Relaxed structures: AgAlO2

Films of AgAlO2 with (11-20) faces were cut to different thicknesses. Each has the bulk's composition, and bare surfaces. The in-plane lattice was held at the bulk's, and all atoms relaxed.

The (11-20) surface of AgAlO2 (R-3m), 4.4 Å film, relaxed in PBE (GPAW):
12
Lattice="6.4076 -0.0036 0 -1.331 4.8854 0 0 0 15.9117" pbc="T T F"
Ag -0.666 2.443 6.402
O 3.736 1.677 6.459
O 1.34 3.205 6.459
Al 3.204 -0.002 6.68
Ag 0 0 7.956
O 1.984 0.642 7.956
Al 2.538 2.441 7.956
O 3.093 4.24 7.956
Al 3.204 -0.002 9.232
O 3.736 1.677 9.453
Ag -0.666 2.443 9.51
O 1.34 3.205 9.453

The (11-20) surface of AgAlO2 (R-3m), 5.8 Å film, relaxed in PBE (GPAW):
16
Lattice="6.4076 -0.0036 0 -1.331 4.8854 0 0 0 17.3675" pbc="T T F"
O 3.736 1.65 6.411
Ag -0.666 2.443 6.354
O 1.34 3.232 6.411
Al 3.204 -0.002 6.831
Al 2.538 2.441 7.651
Ag 0 0 7.934
O 1.978 0.676 7.987
O 3.098 4.206 7.987
O 3.764 1.763 9.381
Ag -0.666 2.443 9.434
O 1.313 3.118 9.381
Al 3.204 -0.002 9.716
Al 2.538 2.441 10.536
Ag 0 0 11.014
O 2.006 0.789 10.956
O 3.071 4.093 10.956

The (11-20) surface of AgAlO2 (R-3m), 7.3 Å film, relaxed in PBE (GPAW):
20
Lattice="6.4076 -0.0036 0 -1.331 4.8854 0 0 0 18.8234" pbc="T T F"
O 3.729 1.681 6.448
Ag -0.666 2.443 6.374
O 1.347 3.201 6.448
Al 3.204 -0.002 6.734
Ag 0 0 7.905
Al 2.538 2.441 7.851
O 2.006 0.609 7.978
O 3.07 4.272 7.978
Al 3.204 -0.002 9.412
O 3.688 1.852 9.412
Ag -0.666 2.443 9.412
O 1.389 3.03 9.412
O 2.006 0.609 10.846
O 3.07 4.272 10.846
Ag 0 0 10.918
Al 2.538 2.441 10.972
Al 3.204 -0.002 12.089
O 3.729 1.681 12.376
Ag -0.666 2.443 12.45
O 1.347 3.201 12.376

The (11-20) surface of AgAlO2 (R-3m), 8.7 Å film, relaxed in PBE (GPAW):
24
Lattice="6.4076 -0.0036 0 -1.331 4.8854 0 0 0 20.2792" pbc="T T F"
O 3.726 1.674 6.438
Ag -0.666 2.443 6.359
O 1.35 3.207 6.438
Al 3.204 -0.002 6.768
Al 2.538 2.441 7.802
Ag 0 0 7.906
O 2.001 0.613 7.995
O 3.075 4.269 7.995
O 3.693 1.856 9.372
Ag -0.666 2.443 9.374
O 1.384 3.026 9.372
Al 3.204 -0.002 9.505
Al 2.538 2.441 10.775
Ag 0 0 10.906
O 2.049 0.583 10.907
O 3.027 4.299 10.907
O 3.741 1.826 12.285
O 1.336 3.056 12.285
Ag -0.666 2.443 12.374
Al 3.204 -0.002 12.478
Al 2.538 2.441 13.511
O 2.016 0.765 13.841
O 3.061 4.117 13.841
Ag 0 0 13.921
